Relaxed structures: Y3Ni4As4

In Y3Ni4As4, every Ni atom was replaced by Co, Cu or Pt. Each began in the structure of Y3Ni4As4, and the atoms and the lattice relaxed within its symmetry.

Y3Ni4As4 (Immm), relaxed in PBEsol:
{"group": "Immm", "cell": {"a": 3.899, "b": 3.989, "c": 23.566}, "sites": [["As", "4i", 0, 0, 0.4456], ["As", "4j", 0, 0.5, 0.3061], ["Ni", "4i", 0, 0, 0.251], ["Ni", "4j", 0, 0.5, 0.4036], ["Y", "2a", 0, 0, 0], ["Y", "4j", 0, 0.5, 0.1509]]}

Y3Ni4As4 (Immm), relaxed in r2SCAN+rVV10:
{"group": "Immm", "cell": {"a": 3.933, "b": 4.0, "c": 23.633}, "sites": [["As", "4i", 0, 0, 0.4453], ["As", "4j", 0, 0.5, 0.3059], ["Ni", "4i", 0, 0, 0.2511], ["Ni", "4j", 0, 0.5, 0.4036], ["Y", "2a", 0, 0, 0], ["Y", "4j", 0, 0.5, 0.1509]]}

Y3Co4As4 (Immm), relaxed in PBEsol:
{"group": "Immm", "cell": {"a": 3.817, "b": 3.958, "c": 23.763}, "sites": [["As", "4i", 0, 0, 0.4453], ["As", "4j", 0, 0.5, 0.3064], ["Co", "4i", 0, 0, 0.25], ["Co", "4j", 0, 0.5, 0.4027], ["Y", "2a", 0, 0, 0], ["Y", "4j", 0, 0.5, 0.1481]]}

Y3Co4As4 (Immm), relaxed in r2SCAN+rVV10:
{"group": "Immm", "cell": {"a": 3.845, "b": 3.964, "c": 23.878}, "sites": [["As", "4i", 0, 0, 0.4449], ["As", "4j", 0, 0.5, 0.3065], ["Co", "4i", 0, 0, 0.2499], ["Co", "4j", 0, 0.5, 0.4026], ["Y", "2a", 0, 0, 0], ["Y", "4j", 0, 0.5, 0.1481]]}

Y3Cu4As4 (Immm), unstable to distortion according to a learned potential, relaxed in PBEsol:
{"group": "Immm", "cell": {"a": 3.861, "b": 3.99, "c": 25.34}, "sites": [["As", "4i", 0, 0, 0.4442], ["As", "4j", 0, 0.5, 0.3077], ["Cu", "4i", 0, 0, 0.2516], ["Cu", "4j", 0, 0.5, 0.3998], ["Y", "2a", 0, 0, 0], ["Y", "4j", 0, 0.5, 0.1483]]}

Y3Cu4As4 (Immm), unstable to distortion according to a learned potential, relaxed in r2SCAN+rVV10:
{"group": "Immm", "cell": {"a": 3.891, "b": 4.003, "c": 25.611}, "sites": [["As", "4i", 0, 0, 0.4427], ["As", "4j", 0, 0.5, 0.3074], ["Cu", "4i", 0, 0, 0.2517], ["Cu", "4j", 0, 0.5, 0.399], ["Y", "2a", 0, 0, 0], ["Y", "4j", 0, 0.5, 0.1487]]}

Y3Pt4As4 (Immm), unstable to distortion according to a learned potential, relaxed in PBEsol:
{"group": "Immm", "cell": {"a": 3.975, "b": 4.26, "c": 24.965}, "sites": [["As", "4i", 0, 0, 0.4497], ["As", "4j", 0, 0.5, 0.3107], ["Pt", "4i", 0, 0, 0.2593], ["Pt", "4j", 0, 0.5, 0.4072], ["Y", "2a", 0, 0, 0], ["Y", "4j", 0, 0.5, 0.1488]]}

Y3Pt4As4 (Immm), unstable to distortion according to a learned potential, relaxed in r2SCAN+rVV10:
{"group": "Immm", "cell": {"a": 4.0, "b": 4.277, "c": 25.037}, "sites": [["As", "4i", 0, 0, 0.4496], ["As", "4j", 0, 0.5, 0.3111], ["Pt", "4i", 0, 0, 0.2614], ["Pt", "4j", 0, 0.5, 0.4076], ["Y", "2a", 0, 0, 0], ["Y", "4j", 0, 0.5, 0.1484]]}

Y3Pt4As4 (Immm), held on the lattice of Y3Ni4As4, relaxed in r2SCAN:
{"group": "Immm", "cell": {"a": 3.951, "b": 4.012, "c": 23.699}, "sites": [["As", "4i", 0, 0, 0.4513], ["As", "4j", 0, 0.5, 0.3106], ["Pt", "4i", 0, 0, 0.2543], ["Pt", "4j", 0, 0.5, 0.4068], ["Y", "2a", 0, 0, 0], ["Y", "4j", 0, 0.5, 0.1473]]}

Y3Pt4As4 (Immm), held on the lattice of Y3Ni4As4, relaxed in PBEsol:
{"group": "Immm", "cell": {"a": 3.899, "b": 3.989, "c": 23.566}, "sites": [["As", "4i", 0, 0, 0.4514], ["As", "4j", 0, 0.5, 0.3109], ["Pt", "4i", 0, 0, 0.2537], ["Pt", "4j", 0, 0.5, 0.4069], ["Y", "2a", 0, 0, 0], ["Y", "4j", 0, 0.5, 0.1473]]}

Y3Pt4As4 (Immm), held on the lattice of Y3Ni4As4, relaxed in r2SCAN+rVV10:
{"group": "Immm", "cell": {"a": 3.933, "b": 4.0, "c": 23.633}, "sites": [["As", "4i", 0, 0, 0.4514], ["As", "4j", 0, 0.5, 0.3107], ["Pt", "4i", 0, 0, 0.2541], ["Pt", "4j", 0, 0.5, 0.4068], ["Y", "2a", 0, 0, 0], ["Y", "4j", 0, 0.5, 0.1473]]}
